Crystal record: B7P3Sb4 (R3m)

B7P3Sb4 was modelled from Ga7P3Sb4 (R3m; itself made from GaSb by substitution) by replacing Ga by B.

Method
Structure relaxed by PBEsol in the program VASP. Relaxed separately: the machine-learned potential PET-MAD-S 1.6+D3(BJ).

Computing times, on virtual CPUs of a shared server
Method | k-points | One run
PBEsol (VASP) | 9×9×9 | 3.1 min on 2 CPUs
PET-MAD-S 1.6+D3(BJ) | n/a | under 1 s on 1 CPU
One run is the wall time to compute the 14-atom cell from scratch, at fixed geometry with those k-points, plus any analysis of its bands, orbitals and charges, which differs between methods.

The formation energy's elemental references include orthorhombic P.

Structure
Trigonal, R3m (No. 160, hexagonal axes), with a = 3.497 Å, c = 60.107 Å
P 3a (0, 0, 0.6029), 3a (0, 0, 0.8934), 3a (0, 0, 0.4660)
B 3a (0, 0, 0.9980), 3a (0, 0, 0.2793), 3a (0, 0, 0.5703), 3a (0, 0, 0.8613), 3a (0, 0, 0.1426), 3a (0, 0, 0.4339), 3a (0, 0, 0.7159)
Sb 3a (0, 0, 0.3174), 3a (0, 0, 0.1805), 3a (0, 0, 0.7531), 3a (0, 0, 0.0353)

Properties
Property | Method and value
Band gap (eV) | PBEsol gives 0.17
Formation energy (eV/atom) | PBEsol gives 0.182, PET-MAD-S 1.6+D3(BJ) gives 0.097
Volume per atom (Å³) | PBEsol gives 15.16, PET-MAD-S 1.6+D3(BJ) gives 15.05
Bulk modulus (GPa) | PET-MAD-S 1.6+D3(BJ) gives 133

Local-orbital PW91 in the program SIESTA disagrees on the band gap, giving 0.42 eV. Local-orbital PBEsol in the program CP2K has no result, as it failed a test of convergence. mBJ in the program VASP has no result, as it failed a test of convergence.

Stability
At 0 K, PET-MAD-S 1.6+D3(BJ) finds no imaginary vibration in a supercell of 56 atoms. In PBEsol it is unstable against its elements.